Computed properties of NbMoS2Se2 (Pm)

NbMoS2Se2 was built from WMoS2Se2 (Pm; itself made from MoSe2 by substitution) by replacing W by Nb.

PBE+D3(BJ): plane-wave DFT (VASP), gave the structure

Computing times, on virtual CPUs of a shared server
Method | k-points | One run
PBE+D3(BJ) (VASP) | 7×11×6 | 4.3 min on 1 CPU
r2SCAN (VASP) | 7×11×6 | 5.7 min on 2 CPUs
One run is the wall time to compute the 6-atom cell from scratch, at fixed geometry with those k-points, plus any analysis of its bands, orbitals and charges, which differs between methods.

The density of states is a broadened average over interpolated bands, and can be 20% or more from the value at the Fermi level itself. The formation energy's elemental references include the S8 molecule.

Property | PBE+D3(BJ)
Formation energy (eV/atom) | −0.911
Volume per atom (Å³) | 18.82
Density of states at E_F (states/eV per atom) | 0.58

It has no band gap in PBE+D3(BJ), and the states at the Fermi level are mainly Mo d and Nb d. The tight-binding model GFN1-xTB disagrees on the volume per atom, giving 17.15 Å³.

{"space_group": "Pm (No. 6)", "abc_angstrom": [5.699, 3.293, 6.337], "angles": [90, 108.28, 90], "sites": [["S", "1a", 0.417, 0, 0.2561], ["S", "1a", 0.2395, 0, 0.7444], ["Se", "1b", 0.937, 0.5, 0.2809], ["Se", "1b", 0.7401, 0.5, 0.7192], ["Mo", "1b", 0.1734, 0.5, 0.0001], ["Nb", "1a", 0.6602, 0, 0.0013]]}